Relaxed structures: TiAg

In TiAg, one Ti atom in 16 was replaced by Mn or Hf. All runs used one cell of 32 atoms, in which the atoms and the lattice relaxed.

Mn substituting for Ti in TiAg (P4/nmm), 1 in 16, spin-polarized, relaxed in r2SCAN:
{"group": "I4mm", "cell": {"a": 8.147, "c": 16.466}, "sites": [["Ag", "2a", 0, 0, 0.0607], ["Ag", "2a", 0, 0, 0.5601], ["Ag", "4b", 0, 0.5, 0.0626], ["Ag", "8c", 0.2497, 0.2497, 0.0614], ["Ag", "8d", 0, 0.2478, 0.689], ["Ag", "8d", 0, 0.2503, 0.1893], ["Mn", "2a", 0, 0, 0.8159], ["Ti", "2a", 0, 0, 0.3177], ["Ti", "4b", 0, 0.5, 0.3168], ["Ti", "8c", 0.2474, 0.2474, 0.8168], ["Ti", "8d", 0, 0.2512, 0.9326], ["Ti", "8d", 0, 0.2517, 0.4326]]}

Mn substituting for Ti in TiAg (P4/nmm), 1 in 16, spin-polarized, relaxed in PBEsol:
{"group": "I4mm", "cell": {"a": 8.063, "c": 16.214}, "sites": [["Ag", "2a", 0, 0, 0.062], ["Ag", "2a", 0, 0, 0.5595], ["Ag", "4b", 0, 0.5, 0.0629], ["Ag", "8c", 0.2496, 0.2496, 0.0613], ["Ag", "8d", 0, 0.2464, 0.6888], ["Ag", "8d", 0, 0.2509, 0.1896], ["Mn", "2a", 0, 0, 0.8194], ["Ti", "2a", 0, 0, 0.3168], ["Ti", "4b", 0, 0.5, 0.3161], ["Ti", "8c", 0.2453, 0.2453, 0.8156], ["Ti", "8d", 0, 0.2501, 0.9329], ["Ti", "8d", 0, 0.2519, 0.4327]]}

Mn substituting for Ti in TiAg (P4/nmm), 1 in 16, spin-polarized, relaxed in HSE06 (doubtful: the cells may be in different spin or electronic states, so their differences needn't come from the stated change):
{"group": "I4mm", "cell": {"a": 8.164, "c": 16.654}, "sites": [["Ag", "2a", 0, 0, 0.0595], ["Ag", "2a", 0, 0, 0.5596], ["Ag", "4b", 0, 0.5, 0.0619], ["Ag", "8c", 0.25, 0.25, 0.5611], ["Ag", "8d", 0, 0.2496, 0.1895], ["Ag", "8d", 0, 0.2496, 0.6894], ["Mn", "2a", 0, 0, 0.812], ["Ti", "2a", 0, 0, 0.3194], ["Ti", "4b", 0, 0.5, 0.3187], ["Ti", "8c", 0.2494, 0.2494, 0.8183], ["Ti", "8d", 0, 0.2509, 0.9323], ["Ti", "8d", 0, 0.2515, 0.4314]]}

Mn substituting for Ti in TiAg (P4/nmm), 1 in 16, spin-polarized, relaxed in HSE12s (doubtful: the cells may be in different spin or electronic states, so their differences needn't come from the stated change):
{"group": "I4mm", "cell": {"a": 8.142, "c": 16.968}, "sites": [["Ag", "2a", 0, 0, 0.0597], ["Ag", "2a", 0, 0, 0.5609], ["Ag", "4b", 0, 0.5, 0.0623], ["Ag", "8c", 0.2495, 0.2495, 0.5618], ["Ag", "8d", 0, 0.2494, 0.1883], ["Ag", "8d", 0, 0.2513, 0.6888], ["Mn", "2a", 0, 0, 0.8083], ["Ti", "2a", 0, 0, 0.3177], ["Ti", "4b", 0, 0.5, 0.3187], ["Ti", "8c", 0.248, 0.248, 0.3165], ["Ti", "8d", 0, 0.2512, 0.4327], ["Ti", "8d", 0, 0.2514, 0.9347]]}

Hf substituting for Ti in TiAg (P4/nmm), 1 in 16, relaxed in r2SCAN:
{"group": "I4mm", "cell": {"a": 8.235, "c": 16.331}, "sites": [["Ag", "2a", 0, 0, 0.0604], ["Ag", "2a", 0, 0, 0.5627], ["Ag", "4b", 0, 0.5, 0.0606], ["Ag", "8c", 0.2498, 0.2498, 0.0613], ["Ag", "8d", 0, 0.2486, 0.1884], ["Ag", "8d", 0, 0.255, 0.6871], ["Hf", "2a", 0, 0, 0.8125], ["Ti", "2a", 0, 0, 0.3179], ["Ti", "4b", 0, 0.5, 0.318], ["Ti", "8c", 0.2467, 0.2467, 0.3179], ["Ti", "8d", 0, 0.2491, 0.4337], ["Ti", "8d", 0, 0.2521, 0.9338]]}

Hf substituting for Ti in TiAg (P4/nmm), 1 in 16, relaxed in PBEsol:
{"group": "I4mm", "cell": {"a": 8.175, "c": 16.078}, "sites": [["Ag", "2a", 0, 0, 0.0605], ["Ag", "2a", 0, 0, 0.5628], ["Ag", "4b", 0, 0.5, 0.0609], ["Ag", "8c", 0.2499, 0.2499, 0.0615], ["Ag", "8d", 0, 0.2487, 0.1882], ["Ag", "8d", 0, 0.2548, 0.687], ["Hf", "2a", 0, 0, 0.8125], ["Ti", "2a", 0, 0, 0.3171], ["Ti", "4b", 0, 0.5, 0.3174], ["Ti", "8c", 0.2469, 0.2469, 0.3173], ["Ti", "8d", 0, 0.2489, 0.4341], ["Ti", "8d", 0, 0.2525, 0.9345]]}

Hf substituting for Ti in TiAg (P4/nmm), 1 in 16, relaxed in HSE06:
{"group": "I4mm", "cell": {"a": 8.245, "c": 16.45}, "sites": [["Ag", "2a", 0, 0, 0.0597], ["Ag", "2a", 0, 0, 0.5623], ["Ag", "4b", 0, 0.5, 0.0599], ["Ag", "8c", 0.2498, 0.2498, 0.0607], ["Ag", "8d", 0, 0.2484, 0.1891], ["Ag", "8d", 0, 0.2555, 0.6875], ["Hf", "2a", 0, 0, 0.813], ["Ti", "2a", 0, 0, 0.3197], ["Ti", "4b", 0, 0.5, 0.3197], ["Ti", "8c", 0.2465, 0.2465, 0.3196], ["Ti", "8d", 0, 0.2491, 0.4323], ["Ti", "8d", 0, 0.2522, 0.9322]]}

Hf substituting for Ti in TiAg (P4/nmm), 1 in 16, relaxed in HSE12s:
{"group": "I4mm", "cell": {"a": 8.244, "c": 16.503}, "sites": [["Ag", "2a", 0, 0, 0.0595], ["Ag", "2a", 0, 0, 0.5622], ["Ag", "4b", 0, 0.5, 0.0599], ["Ag", "8c", 0.2497, 0.2497, 0.0607], ["Ag", "8d", 0, 0.2483, 0.1892], ["Ag", "8d", 0, 0.2557, 0.6874], ["Hf", "2a", 0, 0, 0.8131], ["Ti", "2a", 0, 0, 0.3202], ["Ti", "4b", 0, 0.5, 0.3201], ["Ti", "8c", 0.2464, 0.2464, 0.3201], ["Ti", "8d", 0, 0.2492, 0.432], ["Ti", "8d", 0, 0.2522, 0.9318]]}
